Crystal record: Mg3ZnGe8O20 (Pm)

Mg3ZnGe8O20 was derived from CaGe2O5 (Pbam) by replacing 75% of the Ca by Mg in an ordered pattern, then replacing Ca by Zn.

We optimised the atoms and lattice with plane-wave r2SCAN in VASP, keeping the symmetry. We then ran the hybrid HSE06 (VASP) on the result.

Computing times, on virtual CPUs of a shared Intel Xeon server
Method | k-points | One run
r2SCAN (VASP) | 3×3×4 | 4.7 min on 12 CPUs
HSE06 (VASP) | 2×2×2 | 9.4 min on 16 CPUs
One run is the wall time to compute the 32-atom cell from scratch, at fixed geometry with those k-points, plus any analysis of its bands, orbitals and charges, which differs between methods.

A machine-learned potential finds that this structure, once disturbed, distorts and gains at least 8 meV per atom. Optical values are for the mean permittivity over polarisations, from direct transitions, broadened by 0.1 eV or more, and lack excitons, local fields and phonons. They have a k-mesh of their own (4×4×6), which can leave them a few per cent off. For HSE06 they come from the transitions of r2SCAN, all moved by the difference between the direct gaps, which can jump by a few tenths of an eV where that gap changes its k-point or its bands. The onset of absorption is not the band gap. In tests on known crystals, it was typically 23% too low in PBEsol and 8% too low in r2SCAN, but 9% too high with the hybrid HSE06.

Method | Band gap (eV) | Formation energy (eV/atom) | Volume per atom (Å³) | Onset of strong absorption (10 per μm), in eV
r2SCAN | 3.29 | −2.034 | 10.09 | 4.93
HSE06 | 4.48 | n/a | n/a | 5.93

In r2SCAN the gap is direct; the valence edge is mainly O p; the conduction edge is mainly Ge s and O s.

data_Mg3ZnGe8O20
_symmetry_space_group_name_H-M 'Pm'
_symmetry_Int_Tables_number 6
_cell_length_a 7.362
_cell_length_b 5.616
_cell_length_c 7.809
_cell_angle_alpha 90
_cell_angle_beta 90.11
_cell_angle_gamma 90
loop_
_atom_site_label
_atom_site_fract_x
_atom_site_fract_y
_atom_site_fract_z
O1 0.9983 0.2816 0.5015
O2 0.5004 0.2818 0.0006
O3 0.1524 0 0.08
O4 0.8518 0 0.9169
O5 0.6495 0 0.4183
O6 0.3486 0 0.5807
O7 0.1434 0.5 0.0937
O8 0.8581 0.5 0.9049
O9 0.641 0.5 0.4031
O10 0.3571 0.5 0.5953
O11 0.139 0.2564 0.8036
O12 0.866 0.2558 0.1969
O13 0.6368 0.2563 0.6957
O14 0.3593 0.2575 0.3046
Mg1 0.1635 0 0.3517
Mg2 0.8347 0 0.6466
Zn1 0.6642 0 0.148
Mg3 0.3366 0 0.8542
Ge1 0.0016 0.2443 0.9994
Ge2 0.4981 0.2446 0.4996
Ge3 0.118 0.5 0.6509
Ge4 0.8809 0.5 0.351
Ge5 0.6191 0.5 0.8495
Ge6 0.3821 0.5 0.1512